PbZnSbF (P4/nmm)

This crystal was built from EuZnSbF (P4/nmm) by replacing Eu by Pb.

How was it computed?
We optimised the atoms and lattice with plane-wave PBEsol in VASP, keeping the symmetry. We then ran PBEsol+SOC (VASP) on the result. For comparison we relaxed it with the machine-learned potential SevenNet-0 and r2SCAN (VASP).

Computing times, on virtual CPUs of a shared Intel Xeon server
Method | k-points | One run
PBEsol (VASP) | 9×9×5 | 3 min on 2 CPUs
PBEsol+SOC (VASP) | 9×9×5 | 3.5 min on 8 CPUs
r2SCAN (VASP) | 9×9×5 | 2.5 min on 8 CPUs
OFR2 (VASP) | 9×9×5 | 3.4 min on 2 CPUs
HSE03 (VASP) | 5×5×3 | 11 min on 16 CPUs
HSE06 (VASP) | 5×5×3 | 11 min on 16 CPUs
SevenNet-0 | n/a | under 1 s on 1 CPU
One run is the wall time to compute the 8-atom cell from scratch, at fixed geometry with those k-points, plus any analysis of its bands, orbitals and charges, which differs between methods.

Optical values are for the mean permittivity over polarisations, from direct transitions, broadened by 0.1 eV or more, and lack excitons, local fields and phonons. They have a k-mesh of their own (14×14×8), which can leave them a few per cent off. Free electrons have Gaussian fillings of 0.2 eV here, and an assumed damping of 0.1 eV. In tests on known metals, the reflectance of orange or red light was typically 5 points off, but up to 30 in coloured ones such as copper and gold. In tests on known crystals, the index and extinction at 193 nm were typically 0.1 off, and at times 0.6. The density of states is a broadened average over interpolated bands, and can be 20% or more from the value at the Fermi level itself.

Where are the atoms?
The crystal is tetragonal, P4/nmm (No. 129, origin choice 1), with a = 4.168 Å, c = 9.745 Å. Its sites are F 2b (0, 0, 1/2); Zn 2a (0, 0, 0); Sb 2c (0, 1/2, 0.181); Pb 2c (1/2, 0, 0.350).

What is known of its stability?
At 0 K, SevenNet-0 finds no imaginary vibration in a supercell of 32 atoms.

What does the calculation predict?
Property | Method and value
Formation energy (eV/atom) | PBEsol gives −0.827, SevenNet-0 gives −0.869, r2SCAN gives −0.953
Volume per atom (Å³) | PBEsol gives 21.16, SevenNet-0 gives 22.02, r2SCAN gives 21.79
Reflectance at 589 nm (%) | PBEsol gives 49.6, r2SCAN gives 46.1
Refractive index at 589 nm | PBEsol gives 4.96, r2SCAN gives 4.77
Extinction coefficient at 193 nm | PBEsol gives 1.90, r2SCAN gives 1.79
Bulk modulus (GPa) | SevenNet-0 gives 44
Density of states at E_F (states/eV per atom) | PBEsol gives 0.18, PBEsol+SOC gives 0.25, r2SCAN gives 0.13

It has no band gap in PBEsol, and the states at the Fermi level are mainly Sb p and Pb p.